Relaxed structures: Pb2SnS2Se

Films of Pb2SnS2Se with (11-20) faces were cut to different thicknesses. Each has the bulk's composition, and bare surfaces. The in-plane lattice was held at the bulk's, and all atoms relaxed.

Pb2SnS2Se (P3m1), relaxed in PBE (VASP):
{"group": "P3m1", "cell": {"a": 4.261, "c": 10.441}, "sites": [["Pb", "1a", 0, 0, 0.0041], ["Pb", "1b", "1/3", "2/3", 0.6736], ["S", "1b", "1/3", "2/3", 0.1681], ["S", "1c", "2/3", "1/3", 0.8364], ["Se", "1a", 0, 0, 0.4922], ["Sn", "1c", "2/3", "1/3", 0.3256]]}

The (11-20) surface of Pb2SnS2Se (P3m1), 4.3 Å film, relaxed in PBE (VASP):
12
Lattice="10.4409 0 0 0 7.3796 0 0 0 15.1302" pbc="T T F"
Pb 3.526 1.154 6.534
Pb 0.041 3.789 6.47
Sn 7.047 6.361 6.574
Se 5.234 3.583 6.677
S 8.597 1.218 6.992
S 1.658 6.033 6.974
S 8.597 4.908 8.138
S 1.658 2.344 8.156
Se 5.234 7.273 8.453
Sn 7.047 2.671 8.557
Pb 3.526 4.844 8.596
Pb 0.041 0.1 8.66

The (11-20) surface of Pb2SnS2Se (P3m1), 6.4 Å film, relaxed in PBE (VASP):
18
Lattice="10.4409 0 0 0 7.3796 0 0 0 17.2605" pbc="T T F"
Se 5.433 3.835 6.539
Pb 3.271 1.036 6.589
Pb 10.312 3.525 6.616
Sn 6.881 5.931 6.624
S 1.848 6.316 6.642
S 8.778 1.496 6.704
Se 5.292 0.03 8.63
S 1.71 2.463 8.63
Sn 7.089 2.466 8.63
Pb 3.436 4.911 8.63
S 8.67 4.914 8.63
Pb 10.386 7.356 8.63
S 8.778 1.496 10.557
Pb 10.312 3.525 10.645
Sn 6.881 5.931 10.636
S 1.848 6.316 10.619
Pb 3.271 1.036 10.671
Se 5.433 3.835 10.721

The (11-20) surface of Pb2SnS2Se (P3m1), 8.5 Å film, relaxed in PBE (VASP):
24
Lattice="10.4409 0 0 0 7.3796 0 0 0 19.3907" pbc="T T F"
Pb 3.317 1.077 6.406
Pb 10.369 3.6 6.426
Se 5.356 3.737 6.54
Sn 6.965 6.055 6.451
S 8.728 1.358 6.732
S 1.736 6.21 6.744
S 8.715 5.004 8.141
Se 5.299 0.064 8.238
S 1.757 2.494 8.198
Sn 7.012 2.469 8.391
Pb 3.454 4.848 8.449
Pb 10.379 7.362 8.497
Pb 3.454 1.158 10.941
Pb 10.379 3.672 10.894
Sn 7.012 6.159 11
S 8.715 1.314 11.249
Se 5.299 3.754 11.153
S 1.757 6.184 11.193
S 1.736 2.52 12.646
S 8.728 5.048 12.658
Se 5.356 0.047 12.85
Sn 6.965 2.365 12.94
Pb 3.317 4.767 12.985
Pb 10.369 7.29 12.965
